Relaxed structures from a DFT study of Sb on Nb's site in Nb2O5 (C2/c)

They can include metastable forms and reference structures, such as a clean host or a free molecule. Learned potentials proposed many of the starting structures, and made any amorphous part.

A periodic cell (Nb19O50Sb), relaxed in r2SCAN:
70
Lattice="6.3972 -7.3394 0.0298 -7.8231 -2.4465 5.3619 -4.9713 -7.3394 -5.4214" pbc="T T T"
Nb -0.652 -13.518 -4.055
Nb -3.539 -11.092 -4.06
O -5.268 -6.879 -4.075
Sb -3.48 -6.122 -3.947
O -1.715 -15.045 -3.412
O -1.756 -10.141 -3.391
O 2.127 -11.93 -2.912
O -4.273 -9.528 -2.893
O -7.101 -10.062 -2.558
O -0.698 -12.511 -2.528
O -0.731 -7.593 -2.522
O -3.259 -6.94 -2.088
O -3.242 -11.908 -2.003
O 3.157 -9.422 -1.993
O -6.051 -12.663 -1.386
Nb -1.472 -10.998 -1.378
O 0.336 -10.265 -1.363
Nb -7.827 -8.525 -1.386
Nb -4.264 -8.543 -1.373
O -6.036 -7.802 -1.375
Nb -4.307 -13.509 -1.318
Nb 2.121 -10.951 -1.339
Nb -1.388 -6.051 -1.334
Nb 2.171 -6.069 -1.339
O 0.377 -5.327 -1.337
O -2.424 -14.318 -0.695
O -8.859 -11.861 -0.717
O -2.452 -9.419 -0.713
O 3.96 -6.974 -0.674
O -2.457 -4.536 -0.719
O -4.983 -14.976 -0.226
O -4.98 -10.065 -0.211
O 1.428 -7.62 -0.194
O -4.978 -5.17 -0.218
O 1.428 -2.732 -0.154
O -7.809 -14.396 0.147
O -7.819 -9.507 0.15
O -1.428 -11.944 0.194
O -1.433 -7.064 0.171
O -1.424 -2.169 0.178
O -10.376 -10.129 0.644
O -3.95 -2.81 0.645
O -3.952 -12.596 0.691
O -3.942 -7.692 0.658
O 2.472 -5.266 0.702
O -6.775 -11.764 1.325
Nb -4.984 -11.059 1.324
Nb -8.565 -11.039 1.312
O -0.352 -9.32 1.34
Nb -2.144 -8.617 1.346
O -6.75 -6.888 1.322
Nb -4.963 -6.151 1.32
Nb -8.516 -6.134 1.293
O -0.368 -4.448 1.328
Nb -2.145 -3.713 1.337
Nb 1.433 -8.584 1.353
O -3.17 -10.15 1.989
O -9.563 -7.708 1.957
O -3.175 -5.248 1.992
O -5.68 -9.51 2.494
O 0.722 -7.063 2.501
O -5.693 -4.628 2.508
O -8.535 -5.178 2.844
O -2.135 -7.602 2.861
O -4.649 -6.977 3.364
O -4.648 -2.095 3.358
Nb -2.853 -10.975 4.036
O -1.078 -10.241 4.024
Nb -2.85 -6.058 4.043
Nb -5.693 -3.617 4.035

A periodic cell (Nb19O50Sb, charge +2), relaxed in r2SCAN:
70
Lattice="6.3972 -7.3394 0.0298 -7.8231 -2.4465 5.3619 -4.9713 -7.3394 -5.4214" pbc="T T T"
Nb -0.739 -13.503 -4.063
Nb -3.534 -11.058 -4.079
O -5.358 -6.936 -4.079
Sb -3.573 -6.32 -4.043
O -1.745 -15.052 -3.384
O -1.742 -10.133 -3.396
O 2.825 -11.858 -3
O -4.274 -9.537 -2.9
O -0.785 -7.464 -2.645
O -0.681 -12.536 -2.524
O -7.105 -10.063 -2.525
O -3.298 -6.971 -2.136
O -3.19 -11.921 -1.976
O 3.15 -9.408 -1.98
Nb -1.487 -10.959 -1.456
O 0.424 -10.38 -1.508
O -6.062 -12.674 -1.366
Nb -4.298 -8.571 -1.362
Nb -7.835 -8.512 -1.392
O -6.049 -7.797 -1.37
Nb 2.138 -6.069 -1.352
Nb -1.422 -6.092 -1.292
O 0.331 -5.35 -1.336
Nb -4.333 -13.49 -1.246
Nb 2.198 -10.854 -1.099
O -8.866 -11.873 -0.724
O -2.422 -9.413 -0.736
O 3.926 -6.986 -0.686
O -2.444 -14.33 -0.611
O -2.44 -4.554 -0.625
O -4.957 -5.244 -0.306
O -5.006 -15.012 -0.225
O -4.979 -10.08 -0.211
O 1.407 -7.625 -0.191
O 1.416 -2.759 -0.196
O -7.805 -9.532 0.129
O -7.813 -14.403 0.156
O -1.333 -11.827 0.221
O -1.41 -7.1 0.195
O -1.453 -2.19 0.208
O -3.921 -12.544 0.644
O -10.366 -10.196 0.587
O -3.935 -7.719 0.645
O 2.458 -5.266 0.699
O -3.983 -2.812 0.659
Nb -8.434 -5.927 1.209
O -6.757 -11.805 1.346
Nb -8.51 -11.042 1.26
O -6.782 -6.901 1.315
Nb -4.967 -6.175 1.278
Nb -4.987 -11.036 1.354
O -0.357 -9.348 1.35
Nb -2.151 -8.643 1.362
Nb 1.363 -8.484 1.415
O -0.335 -4.483 1.391
Nb -2.085 -3.747 1.393
O -3.183 -10.157 2.011
O -3.194 -5.257 1.983
O -9.934 -7.436 2.132
O -5.705 -4.643 2.43
O -5.72 -9.503 2.472
O 0.694 -7.023 2.523
O -2.134 -7.615 2.866
O -8.543 -5.153 2.856
O -4.666 -6.99 3.35
O -4.663 -2.1 3.351
Nb -2.872 -6.096 4.033
Nb -5.681 -3.652 3.966
Nb -2.841 -10.97 4.076
O -1.061 -10.253 4.053

A periodic cell (Nb19O50Sb, charge -2), relaxed in r2SCAN:
70
Lattice="6.3972 -7.3394 0.0298 -7.8231 -2.4465 5.3619 -4.9713 -7.3394 -5.4214" pbc="T T T"
Nb -0.716 -13.497 -4.055
Nb -3.539 -11.058 -4.05
O -5.481 -7.024 -4.148
Sb -3.597 -6.133 -4.039
O -1.766 -15.041 -3.375
O -1.719 -10.165 -3.409
O 2.024 -11.793 -2.933
O -4.224 -9.487 -2.893
O -0.673 -12.532 -2.479
O -7.089 -10.044 -2.543
O -0.74 -7.615 -2.518
O -3.218 -11.871 -2.015
O 3.172 -9.412 -1.968
O -3.226 -6.995 -1.829
O -6.045 -12.607 -1.418
Nb -1.452 -11.029 -1.353
Nb -7.815 -8.503 -1.377
Nb -4.317 -13.493 -1.342
Nb 2.112 -10.958 -1.332
O 0.334 -10.231 -1.313
Nb -4.244 -8.55 -1.318
O -6.025 -7.793 -1.346
Nb -1.444 -6.08 -1.315
Nb 2.14 -6.068 -1.346
O 0.365 -5.362 -1.304
O -8.807 -11.908 -0.786
O -2.434 -14.311 -0.674
O -2.433 -9.443 -0.667
O 3.93 -6.973 -0.689
O -2.452 -4.526 -0.687
O -5.058 -14.942 -0.39
O -4.966 -10.089 -0.184
O 1.436 -7.649 -0.21
O -4.953 -5.185 -0.215
O 1.425 -2.76 -0.185
O -7.789 -9.5 0.145
O -7.812 -14.394 0.173
O -1.384 -11.94 0.218
O -1.386 -7.067 0.237
O -1.424 -2.188 0.179
O -10.258 -10.271 0.526
O -3.945 -12.608 0.693
O -3.945 -7.728 0.732
O 2.422 -5.263 0.69
O -3.939 -2.801 0.708
O -6.757 -11.775 1.289
Nb -8.574 -11.045 1.303
Nb -2.128 -8.628 1.348
O -6.744 -6.894 1.331
Nb -8.542 -6.155 1.337
Nb -4.975 -6.157 1.34
O -0.36 -4.422 1.349
Nb -4.984 -11.078 1.358
O -0.34 -9.347 1.39
Nb 1.433 -8.578 1.361
Nb -2.152 -3.713 1.359
O -3.169 -10.15 2.017
O -3.139 -5.272 1.987
O -9.468 -7.654 2.073
O -5.71 -9.518 2.485
O 0.727 -7.012 2.454
O -5.647 -4.653 2.498
O -2.118 -7.63 2.882
O -8.517 -5.123 2.851
O -4.64 -6.994 3.371
O -4.646 -2.083 3.369
O -1.051 -10.24 4.044
Nb -2.812 -6.089 4.039
Nb -5.664 -3.615 4.046
Nb -2.843 -10.956 4.062

A periodic cell (Nb19O50Sb, charge +1, atomic moments summing to 0.8 μB), relaxed in r2SCAN:
70
Lattice="6.3972 -7.3394 0.0298 -7.8231 -2.4465 5.3619 -4.9713 -7.3394 -5.4214" pbc="T T T"
Nb -3.53 -11.057 -4.089
O -5.256 -6.855 -4.089
Nb -0.658 -13.515 -4.042
Sb -3.462 -6.163 -3.867
O -1.717 -15.039 -3.395
O -1.752 -10.137 -3.381
O 2.144 -11.936 -2.919
O -4.272 -9.516 -2.888
O -0.704 -12.504 -2.518
O -7.1 -10.083 -2.539
O -0.724 -7.593 -2.51
O -3.23 -11.861 -2.025
O 3.169 -9.43 -1.987
O -3.253 -6.956 -2.041
Nb -4.253 -13.374 -1.405
Nb -1.422 -10.964 -1.37
O 0.365 -10.244 -1.351
Nb -7.805 -8.577 -1.411
O -6.049 -7.793 -1.372
O -6.045 -12.705 -1.349
Nb 2.143 -10.964 -1.333
Nb -4.271 -8.567 -1.344
Nb -1.362 -6.063 -1.307
Nb 2.174 -6.077 -1.331
O 0.389 -5.319 -1.322
O -2.565 -14.391 -0.676
O -8.862 -11.86 -0.711
O -2.451 -9.423 -0.705
O 3.963 -6.969 -0.657
O -2.443 -4.537 -0.702
O -4.883 -15.026 -0.24
O -4.99 -10.077 -0.205
O 1.433 -7.613 -0.184
O -4.971 -5.173 -0.221
O 1.421 -2.714 -0.178
O -7.825 -9.512 0.148
O -7.791 -14.396 0.161
O -1.446 -11.986 0.158
O -1.423 -7.068 0.197
O -1.418 -2.164 0.194
O -3.943 -2.81 0.643
O -3.961 -12.603 0.682
O -10.375 -10.122 0.652
O -3.943 -7.696 0.675
O 2.485 -5.244 0.71
O -6.772 -11.764 1.337
Nb -4.98 -11.065 1.339
Nb -8.554 -11.036 1.32
O -0.353 -9.323 1.341
O -6.767 -6.885 1.304
Nb -4.977 -6.154 1.321
Nb -8.537 -6.132 1.312
O -0.357 -4.441 1.347
Nb -2.141 -3.733 1.328
Nb -2.147 -8.614 1.369
Nb 1.43 -8.596 1.352
O -3.17 -10.156 1.995
O -9.564 -7.718 1.985
O -3.169 -5.251 1.995
O -5.679 -9.512 2.501
O 0.715 -7.041 2.494
O -5.694 -4.628 2.5
O -2.129 -7.61 2.887
O -8.528 -5.183 2.859
O -4.652 -2.095 3.34
O -4.648 -6.975 3.367
O -1.08 -10.234 4.018
Nb -5.696 -3.604 4.018
Nb -2.854 -10.97 4.052
Nb -2.879 -6.071 4.052

A periodic cell (Nb19O50Sb, charge +2), relaxed in r2SCAN:
70
Lattice="6.3972 -7.3394 0.0298 -7.8231 -2.4465 5.3619 -4.9713 -7.3394 -5.4214" pbc="T T T"
O -5.249 -6.884 -4.188
Sb -3.454 -6.149 -4.157
Nb -0.638 -13.519 -4.071
Nb -3.476 -11.036 -4.094
O -1.721 -15.043 -3.415
O -1.715 -10.143 -3.42
O -4.196 -9.45 -2.9
O -0.686 -12.52 -2.546
O -7.087 -10.033 -2.533
O -0.946 -7.568 -2.544
O -4.221 -5.277 -2.447
O -3.465 -6.573 -2.054
O -3.204 -11.862 -2.005
O 3.139 -9.52 -2.049
O 0.423 -10.345 -1.485
O -6.059 -12.602 -1.407
Nb -1.446 -10.98 -1.398
Nb -7.836 -8.498 -1.4
O -6.049 -7.754 -1.38
Nb -4.308 -13.385 -1.349
Nb -4.374 -8.679 -1.266
Nb 2.205 -6.097 -1.326
Nb -1.33 -6.003 -1.338
O 0.415 -5.308 -1.319
Nb 2.167 -10.904 -1.05
O -2.467 -14.303 -0.717
O -8.856 -11.852 -0.713
O -2.429 -9.393 -0.75
O 3.958 -7.008 -0.697
O -2.411 -4.517 -0.65
O -5.067 -14.879 -0.299
O -5.048 -10.131 -0.247
O 1.425 -7.64 -0.215
O 1.422 -2.733 -0.206
O -5.015 -5.163 -0.109
O -7.792 -14.385 0.147
O -1.427 -7.052 0.139
O -1.427 -11.932 0.173
O -7.838 -9.484 0.155
O -1.437 -2.187 0.176
O -10.385 -10.171 0.596
O -3.935 -7.728 0.632
O -3.972 -12.583 0.663
O 2.498 -5.254 0.694
O -3.964 -2.809 0.675
Nb -8.544 -11.025 1.278
O -0.338 -9.33 1.32
Nb -2.126 -8.612 1.332
O -6.764 -6.93 1.326
Nb -8.5 -6.132 1.251
O -6.77 -11.766 1.354
Nb -4.976 -11.089 1.395
Nb 1.392 -8.471 1.411
Nb -4.969 -6.214 1.371
O -0.301 -4.432 1.404
Nb -2.063 -3.739 1.395
O -9.626 -7.674 1.895
O -3.18 -10.15 1.976
O -3.162 -5.241 1.999
O -5.693 -9.508 2.48
O 0.685 -6.987 2.466
O -5.706 -4.659 2.486
O -2.122 -7.591 2.839
O -8.548 -5.191 2.82
O -4.661 -2.073 3.343
O -4.629 -6.985 3.368
Nb -2.81 -11 4.029
O -1.066 -10.245 4.007
Nb -2.842 -6.061 4.037
Nb -5.676 -3.631 3.981

A periodic cell (Nb47O120Sb), relaxed in r2SCAN:
168
Lattice="-12.7944 0 -0.0595 -3.5454 7.3394 -10.813 -3.5454 -7.3394 -10.813" pbc="T T T"
O -17.459 -0.341 -20.984
O -7.392 0.466 -20.279
O -10.242 -0.363 -19.638
O -12.775 0.273 -19.124
O -15.642 -0.266 -18.772
O -18.172 0.396 -18.352
O -11.748 -2.087 -18.257
Nb -9.95 -1.188 -17.59
Nb -6.389 -1.206 -17.574
O -8.161 -0.459 -17.581
Nb -12.753 1.246 -17.585
Nb -16.301 1.282 -17.596
O -14.54 2.007 -17.592
O -17.371 -2.074 -16.979
O -17.367 2.803 -16.975
O -10.966 0.356 -16.924
O -7.101 -2.731 -16.422
O -13.488 -0.286 -16.412
O -7.096 2.166 -16.425
O -9.939 -2.174 -16.058
O -16.348 0.274 -16.086
O -9.94 2.716 -16.047
O -12.462 -2.82 -15.564
O -6.067 -0.356 -15.552
O -12.46 2.086 -15.545
O -8.875 -4.449 -14.894
Nb -10.664 -3.72 -14.892
Nb -7.096 -3.722 -14.88
O -15.284 -2 -14.927
Nb -17.066 -1.274 -14.921
Nb -13.493 -1.296 -14.883
O -8.878 0.455 -14.882
Nb -10.668 1.179 -14.87
Nb -7.094 1.181 -14.888
O -15.275 2.898 -14.915
Nb -17.06 3.625 -14.922
Nb -13.49 3.636 -14.898
O -5.296 -2.809 -14.219
O -11.689 -0.37 -14.229
O -5.293 2.083 -14.217
O -11.684 4.531 -14.23
O -14.198 -4.626 -13.758
O -7.815 -2.176 -13.724
O -14.212 0.265 -13.74
O -7.813 2.725 -13.724
O -14.205 5.171 -13.729
O -17.054 -5.167 -13.395
O -10.649 -2.738 -13.358
O -17.059 -0.279 -13.395
O -17.056 4.607 -13.389
O -10.657 2.169 -13.342
O -13.18 2.807 -12.857
O -6.779 -4.532 -12.845
O -13.184 -2.127 -12.846
O -6.789 0.355 -12.843
O -6.782 5.25 -12.84
Nb -11.364 -6.076 -12.196
Nb -7.791 -6.073 -12.18
O -9.575 -5.352 -12.19
Nb -14.245 -3.729 -12.159
Nb -4.974 -3.621 -12.165
O -15.994 -2.89 -12.233
Nb -11.412 -1.205 -12.204
Nb -7.82 -1.185 -12.191
O -9.611 -0.482 -12.198
Nb -14.205 1.261 -12.215
Nb -4.985 1.26 -12.169
O -15.992 1.986 -12.222
Nb -11.385 3.723 -12.184
Nb -7.808 3.709 -12.188
O -9.593 4.436 -12.184
Nb -14.212 6.185 -12.204
Nb -4.981 6.152 -12.168
O -12.361 -4.534 -11.533
O -6.007 -2.086 -11.518
O -12.401 0.356 -11.541
O -6.004 2.806 -11.518
O -12.407 5.265 -11.526
O -14.92 -5.191 -11.069
O -14.922 -0.28 -11.052
O -14.924 4.619 -11.052
O -8.52 -2.736 -11.022
O -8.524 2.162 -11.029
O -8.516 7.06 -11.02
O -11.356 -7.061 -10.661
O -11.372 2.728 -10.657
O -4.963 -4.612 -10.634
O -11.358 -2.163 -10.642
O -4.975 0.276 -10.637
O -4.972 5.168 -10.633
O -13.883 -2.811 -10.154
O -13.892 2.081 -10.172
O -7.472 -5.261 -10.14
O -7.498 -0.367 -10.146
O -7.496 4.528 -10.142
Nb -5.626 -6.177 -9.474
O -10.291 -4.446 -9.483
Nb -12.057 -3.687 -9.514
Nb -8.495 -3.73 -9.494
O -3.905 -1.992 -9.467
Nb -14.912 -1.27 -9.523
Nb -5.693 -1.272 -9.476
O -10.302 0.453 -9.495
Nb -12.087 1.175 -9.501
Nb -8.515 1.177 -9.495
O -3.904 2.903 -9.467
Nb -14.909 3.624 -9.529
Nb -5.692 3.623 -9.472
O -10.308 5.37 -9.486
Nb -12.099 6.09 -9.5
Nb -8.51 6.076 -9.488
Sb -14.844 -6.122 -9.398
O -13.102 -5.267 -8.849
O -6.708 -2.815 -8.818
O -13.108 -0.366 -8.846
O -6.713 2.081 -8.825
O -13.116 4.538 -8.85
O -2.839 -4.592 -8.332
O -9.226 -2.182 -8.322
O -2.835 0.275 -8.299
O -9.234 2.724 -8.334
O -2.848 5.172 -8.299
O -12.081 -2.735 -7.959
O -12.084 2.169 -7.97
O -5.675 -5.178 -7.941
O -5.685 -0.281 -7.944
O -5.682 4.608 -7.937
O -14.604 -2.083 -7.467
O -14.605 2.811 -7.478
O -8.199 -4.546 -7.435
O -8.204 0.357 -7.45
Nb -6.402 -3.649 -6.773
Nb -2.833 -3.618 -6.761
O -4.612 -2.908 -6.775
Nb -12.795 -1.18 -6.801
Nb -9.219 -1.19 -6.795
O -11.009 -0.464 -6.803
Nb -6.403 1.259 -6.778
Nb -2.83 1.266 -6.769
O -4.617 1.987 -6.774
Nb -12.799 3.711 -6.81
Nb -9.229 3.705 -6.797
O -11.014 4.436 -6.802
O -13.822 0.362 -6.155
O -7.42 -2.098 -6.125
O -7.424 2.804 -6.13
O -9.946 -2.725 -5.621
O -3.551 -0.279 -5.604
O -9.944 2.161 -5.643
O -12.794 -2.172 -5.27
O -12.8 2.727 -5.276
O -6.393 0.273 -5.245
O -2.524 -2.814 -4.737
O -8.913 -0.363 -4.75
O -2.524 2.082 -4.722
O -5.328 -1.994 -4.077
Nb -7.119 -1.267 -4.078
Nb -3.547 -1.263 -4.071
O -11.728 0.453 -4.114
Nb -13.513 1.179 -4.108
Nb -9.944 1.185 -4.1
O -1.741 -0.366 -3.402
O -8.13 2.076 -3.431
O -4.255 0.274 -2.901
O -7.095 -0.284 -2.545
O -9.618 0.358 -2.061
O -12.452 -0.452 -1.43
O -2.443 0.36 -0.697

A periodic cell (Nb47O120Sb, charge +2), relaxed in r2SCAN:
168
Lattice="-12.7944 0 -0.0595 -3.5454 7.3394 -10.813 -3.5454 -7.3394 -10.813" pbc="T T T"
O -17.452 -0.384 -21.028
O -7.489 0.439 -20.265
O -10.277 -0.36 -19.632
O -12.791 0.284 -19.125
O -15.703 -0.115 -18.887
O -18.22 0.385 -18.394
O -11.755 -2.077 -18.247
Nb -9.96 -1.196 -17.575
Nb -6.414 -1.238 -17.562
O -8.173 -0.47 -17.571
Nb -12.77 1.236 -17.582
Nb -16.321 1.256 -17.551
O -14.57 1.994 -17.574
O -17.376 -2.061 -16.977
O -10.97 0.367 -16.926
O -17.333 2.806 -16.877
O -7.062 2.126 -16.512
O -7.11 -2.742 -16.416
O -13.491 -0.276 -16.402
O -16.317 0.258 -16.059
O -9.917 2.746 -16.05
O -9.943 -2.163 -16.031
O -6.055 -0.346 -15.557
O -12.431 2.092 -15.552
O -12.468 -2.809 -15.544
O -8.89 -4.45 -14.877
Nb -10.678 -3.704 -14.873
Nb -7.119 -3.73 -14.862
O -15.3 -2.011 -14.919
Nb -17.092 -1.293 -14.901
Nb -13.527 -1.301 -14.876
O -8.858 0.479 -14.903
Nb -10.639 1.204 -14.895
Nb -7.073 1.208 -14.923
O -15.22 2.875 -14.859
Nb -16.965 3.611 -14.875
Nb -13.43 3.648 -14.914
O -5.31 -2.816 -14.201
O -11.675 -0.36 -14.226
O -5.286 2.107 -14.223
O -11.672 4.544 -14.236
O -7.797 2.75 -13.768
O -14.207 5.179 -13.779
O -14.183 -4.624 -13.729
O -7.819 -2.169 -13.716
O -14.197 0.268 -13.728
O -17.068 -5.164 -13.368
O -17.07 -0.281 -13.387
O -10.642 2.176 -13.356
O -17.048 4.632 -13.366
O -10.653 -2.743 -13.324
O -6.794 0.368 -12.858
O -13.16 2.826 -12.858
O -6.799 -4.524 -12.821
O -13.174 -2.119 -12.841
O -6.784 5.27 -12.846
Nb -11.414 -1.11 -12.301
Nb -11.389 -6.061 -12.186
O -9.6 -5.322 -12.167
O -15.999 -2.893 -12.22
Nb -7.812 -1.169 -12.192
O -9.614 -0.455 -12.226
Nb -14.217 1.302 -12.225
Nb -4.995 1.265 -12.17
O -16.006 2.008 -12.244
Nb -11.366 3.724 -12.185
Nb -7.798 3.706 -12.209
O -9.581 4.445 -12.195
Nb -14.213 6.161 -12.244
Nb -4.983 6.171 -12.158
Nb -7.828 -6.039 -12.145
Nb -14.253 -3.721 -12.133
Nb -4.982 -3.617 -12.144
O -12.4 0.383 -11.552
O -6.021 -2.078 -11.518
O -6.008 2.817 -11.524
O -12.394 5.277 -11.517
O -12.381 -4.527 -11.448
O -14.946 -5.217 -11.05
O -14.914 4.608 -11.077
O -8.545 -2.72 -11.01
O -14.941 -0.224 -11.047
O -8.522 2.167 -11.05
O -8.535 7.069 -11.019
O -11.356 -7.068 -10.675
O -11.357 2.741 -10.655
O -4.972 -4.596 -10.602
O -11.294 -2.022 -10.616
O -4.988 0.287 -10.634
O -4.983 5.185 -10.625
O -13.874 -2.729 -10.194
O -13.884 2.101 -10.176
O -7.51 -5.249 -10.138
O -7.505 -0.359 -10.147
O -7.5 4.535 -10.148
Nb -12.003 -3.434 -9.606
Sb -14.944 -6.3 -9.479
Nb -5.726 -6.148 -9.48
O -10.348 -4.423 -9.464
Nb -8.543 -3.691 -9.473
O -3.905 -1.978 -9.481
Nb -5.7 -1.259 -9.47
Nb -14.936 -1.208 -9.52
O -10.298 0.478 -9.483
Nb -12.084 1.195 -9.491
Nb -8.513 1.199 -9.502
O -3.9 2.914 -9.47
Nb -14.909 3.636 -9.535
Nb -5.688 3.633 -9.472
Nb -12.069 6.064 -9.519
Nb -8.497 6.072 -9.491
O -10.306 5.357 -9.448
O -6.725 -2.813 -8.828
O -13.107 -0.339 -8.831
O -6.71 2.086 -8.826
O -13.114 4.563 -8.84
O -13.491 -4.963 -8.67
O -14.927 -4.511 -8.452
O -9.241 -2.161 -8.319
O -2.846 0.308 -8.295
O -9.23 2.741 -8.333
O -2.859 5.185 -8.316
O -12.082 2.189 -7.961
O -5.677 -5.187 -7.938
O -12.093 -2.683 -7.941
O -5.688 -0.284 -7.932
O -5.694 4.612 -7.932
O -14.607 2.83 -7.472
O -8.185 -4.539 -7.425
O -14.616 -2.036 -7.449
O -8.2 0.371 -7.447
O -4.53 -3.021 -6.904
Nb -6.42 -3.641 -6.789
Nb -9.209 -1.16 -6.786
Nb -12.78 -1.145 -6.773
O -10.997 -0.438 -6.769
Nb -6.403 1.28 -6.777
Nb -2.827 1.295 -6.758
O -4.615 2 -6.761
Nb -12.796 3.722 -6.796
Nb -9.232 3.712 -6.793
O -11.019 4.46 -6.791
Nb -2.75 -3.487 -6.528
O -7.394 -2.083 -6.141
O -13.824 0.38 -6.143
O -7.428 2.814 -6.12
O -9.924 -2.726 -5.642
O -3.547 -0.276 -5.6
O -9.95 2.171 -5.634
O -12.805 2.745 -5.255
O -12.816 -2.166 -5.248
O -6.387 0.289 -5.242
O -2.545 -2.803 -4.734
O -8.903 -0.359 -4.746
O -2.536 2.084 -4.703
O -5.32 -1.99 -4.103
Nb -7.108 -1.233 -4.073
O -11.73 0.46 -4.094
Nb -13.511 1.201 -4.094
Nb -9.947 1.196 -4.093
Nb -3.594 -1.15 -4.005
O -1.747 -0.352 -3.391
O -8.135 2.081 -3.412
O -4.311 0.326 -2.914
O -7.077 -0.268 -2.537
O -9.613 0.356 -2.057
O -12.441 -0.442 -1.403
O -2.477 0.375 -0.71

A periodic cell (Nb47O120Sb, charge -2), relaxed in r2SCAN:
168
Lattice="-12.7944 0 -0.0595 -3.5454 7.3394 -10.813 -3.5454 -7.3394 -10.813" pbc="T T T"
O -7.626 0.35 -20.406
O -10.311 -0.356 -19.616
O -12.828 0.263 -19.126
O -15.671 -0.282 -18.774
O -11.762 -2.092 -18.263
O -18.151 0.343 -18.079
Nb -9.948 -1.171 -17.608
O -8.165 -0.456 -17.581
Nb -16.358 1.259 -17.582
Nb -12.782 1.251 -17.588
Nb -6.38 -1.203 -17.54
O -14.553 1.968 -17.537
O -17.366 -2.103 -16.935
O -10.966 0.36 -16.936
O -17.372 2.822 -16.946
O -7.11 -2.748 -16.412
O -13.479 -0.302 -16.413
O -7.082 2.154 -16.417
O -9.953 -2.176 -16.075
O -16.322 0.276 -16.021
O -9.946 2.716 -16.042
O -12.469 -2.834 -15.567
O -6.081 -0.39 -15.476
O -12.458 2.071 -15.546
O -8.874 -4.451 -14.888
Nb -10.658 -3.712 -14.9
Nb -7.093 -3.718 -14.865
O -15.275 -2.018 -14.91
Nb -17.048 -1.26 -14.903
Nb -13.487 -1.302 -14.879
O -8.87 0.447 -14.891
Nb -10.665 1.167 -14.889
Nb -7.091 1.177 -14.872
O -15.285 2.897 -14.9
Nb -17.066 3.635 -14.902
Nb -13.496 3.626 -14.907
O -11.686 -0.37 -14.254
O -11.66 4.498 -14.256
O -5.297 -2.815 -14.205
O -5.284 2.079 -14.2
O -14.171 -4.572 -13.823
O -7.823 -2.171 -13.72
O -14.219 0.259 -13.73
O -7.801 2.729 -13.719
O -14.163 5.133 -13.75
O -17.063 -5.162 -13.39
O -10.645 -2.743 -13.36
O -17.06 -0.292 -13.355
O -17.067 4.62 -13.369
O -10.635 2.14 -13.348
O -13.164 -2.096 -12.861
O -13.165 2.777 -12.865
O -6.795 -4.527 -12.835
O -6.795 0.365 -12.824
O -6.785 5.269 -12.826
O -16.013 -2.839 -12.258
Nb -11.394 -6.072 -12.199
Nb -7.834 -6.064 -12.195
O -9.615 -5.332 -12.212
Nb -14.279 -3.722 -12.192
Nb -4.981 -3.602 -12.17
Nb -11.435 -1.221 -12.192
Nb -7.847 -1.175 -12.187
O -9.618 -0.47 -12.219
Nb -14.202 1.258 -12.207
Nb -4.985 1.256 -12.158
O -15.993 1.981 -12.21
Nb -11.359 3.682 -12.193
Nb -7.795 3.719 -12.182
O -9.577 4.432 -12.192
Nb -14.188 6.165 -12.208
Nb -4.981 6.181 -12.149
O -12.36 5.212 -11.602
O -12.401 -4.538 -11.525
O -6.016 -2.076 -11.515
O -12.41 0.355 -11.53
O -6.003 2.808 -11.513
O -15.015 -5.174 -11.25
O -14.932 4.566 -11.093
O -8.535 -2.716 -11.016
O -14.922 -0.283 -11.033
O -8.527 2.161 -11.029
O -8.545 7.068 -11.033
O -11.347 -7.054 -10.667
O -5.004 -4.59 -10.634
O -11.34 -2.148 -10.638
O -4.985 0.286 -10.617
O -11.362 2.71 -10.644
O -4.982 5.154 -10.643
O -13.816 6.838 -10.303
O -7.549 -5.249 -10.171
O -13.906 -2.823 -10.169
O -13.894 2.085 -10.158
O -7.508 -0.364 -10.141
O -7.502 4.534 -10.141
Sb -14.983 -6.138 -9.5
Nb -5.725 -6.149 -9.489
O -10.31 -4.434 -9.484
Nb -12.106 -3.707 -9.487
Nb -8.537 -3.714 -9.482
O -3.919 -1.976 -9.473
Nb -14.916 -1.277 -9.506
Nb -5.71 -1.276 -9.473
O -10.306 0.448 -9.484
Nb -12.094 1.179 -9.493
Nb -8.526 1.182 -9.491
O -3.908 2.909 -9.451
Nb -14.916 3.645 -9.526
Nb -5.697 3.625 -9.472
O -10.316 5.351 -9.521
Nb -12.129 6.087 -9.513
Nb -8.547 6.08 -9.494
O -6.719 -2.816 -8.817
O -13.122 -0.359 -8.842
O -6.717 2.08 -8.823
O -13.098 4.507 -8.847
O -13.015 -5.201 -8.73
O -2.967 -4.455 -8.36
O -9.243 -2.158 -8.325
O -2.847 0.278 -8.294
O -9.239 2.732 -8.344
O -2.796 5.204 -8.312
O -12.075 -2.679 -7.965
O -5.685 -5.17 -7.919
O -5.695 -0.286 -7.938
O -12.083 2.151 -7.949
O -5.68 4.617 -7.943
O -14.602 -2.073 -7.456
O -14.609 2.809 -7.463
O -8.224 -4.542 -7.446
O -8.211 0.363 -7.446
Nb -6.387 -3.655 -6.777
Nb -2.833 -3.631 -6.761
Nb -12.792 -1.186 -6.791
Nb -9.221 -1.188 -6.782
O -11.009 -0.45 -6.772
Nb -6.406 1.255 -6.774
Nb -2.832 1.263 -6.761
O -4.621 1.986 -6.769
Nb -12.804 3.708 -6.802
Nb -9.231 3.709 -6.801
O -11.018 4.433 -6.799
O -4.629 -2.887 -6.71
O -7.431 -2.096 -6.127
O -13.826 0.364 -6.144
O -7.426 2.801 -6.137
O -9.943 2.141 -5.672
O -9.953 -2.737 -5.637
O -3.552 -0.277 -5.6
O -12.79 2.716 -5.269
O -12.791 -2.161 -5.247
O -6.396 0.269 -5.243
O -2.523 -2.795 -4.681
O -8.918 -0.366 -4.743
O -2.524 2.081 -4.711
O -5.334 -1.993 -4.059
Nb -7.129 -1.281 -4.077
Nb -3.555 -1.261 -4.062
O -11.728 0.458 -4.096
Nb -13.517 1.179 -4.103
Nb -9.946 1.199 -4.108
O -1.747 -0.356 -3.385
O -8.129 2.076 -3.446
O -4.283 0.289 -2.92
O -7.12 -0.29 -2.545
O -9.635 0.367 -2.079
O -12.433 -0.472 -1.445
O -2.499 0.368 -0.729
